Trigonal SnGe2S3Se3 from first principles

This crystal was modelled from GeSSe (P3m1; itself made from SnSe2 by substitution) by replacing 33.3% of the Ge by Sn in an ordered pattern.

How was it computed?
We optimised the atoms and lattice with plane-wave PBE+D3(BJ) in our DFT code, keeping the symmetry. We then ran the hybrid HSEsol (VASP) on the result. For comparison we relaxed it with the machine-learned potential PET-MAD-S 1.6+D3(BJ).

Computing times, on virtual CPUs of a shared Intel Xeon (Granite Rapids) server
Method | k-points | One run
PBE+D3(BJ) (our DFT code) | 4×5×5 | 51 s on 1 CPU
r2SCAN+D3(BJ)-ATM (our DFT code) | 4×5×5 | 40 s on 1 CPU
HSEsol (VASP) | 3×3×3 | not given
PET-MAD-S 1.6+D3(BJ) | n/a | under 1 s on 1 CPU
One run is the wall time to compute the 9-atom cell from scratch, at fixed geometry with those k-points, plus any analysis of its bands, orbitals and charges, which differs between methods.

The formation energy's elemental references include the S8 molecule.

Where are the atoms?
data_SnGe2S3Se3
_symmetry_space_group_name_H-M 'P31m'
_symmetry_Int_Tables_number 157
_cell_length_a 6.222
_cell_length_b 6.222
_cell_length_c 5.91
_cell_angle_alpha 90
_cell_angle_beta 90
_cell_angle_gamma 120
loop_
_atom_site_label
_atom_site_fract_x
_atom_site_fract_y
_atom_site_fract_z
S1 0 0.3523 0.2462
Sn1 0 0 0.0138
Ge1 0.3333 0.6667 0.0053
Se1 0 0.6534 0.7456

Sn has 3 S at 2.59 and 3 Se at 2.68 Å; Ge has 3 S at 2.47 and 3 Se at 2.55 Å.

What does the calculation predict?
Property | PBE+D3(BJ) | HSEsol | PET-MAD-S 1.6+D3(BJ)
Band gap (eV) | 0.26 | 0.83 | n/a
Formation energy (eV/atom) | −0.295 | n/a | −0.320
Volume per atom (Å³) | 22.02 | n/a | 22.32
Bulk modulus (GPa) | 38 | n/a | 42
Shear modulus (GPa) | 22 | n/a | 19

What is known of its stability?
At 0 K, PBE+D3(BJ) finds no imaginary vibration at the zone centre. Its PBE+D3(BJ) energy of mixing from GeSSe and SnSSe in the P3m1 structure is +13 meV/atom.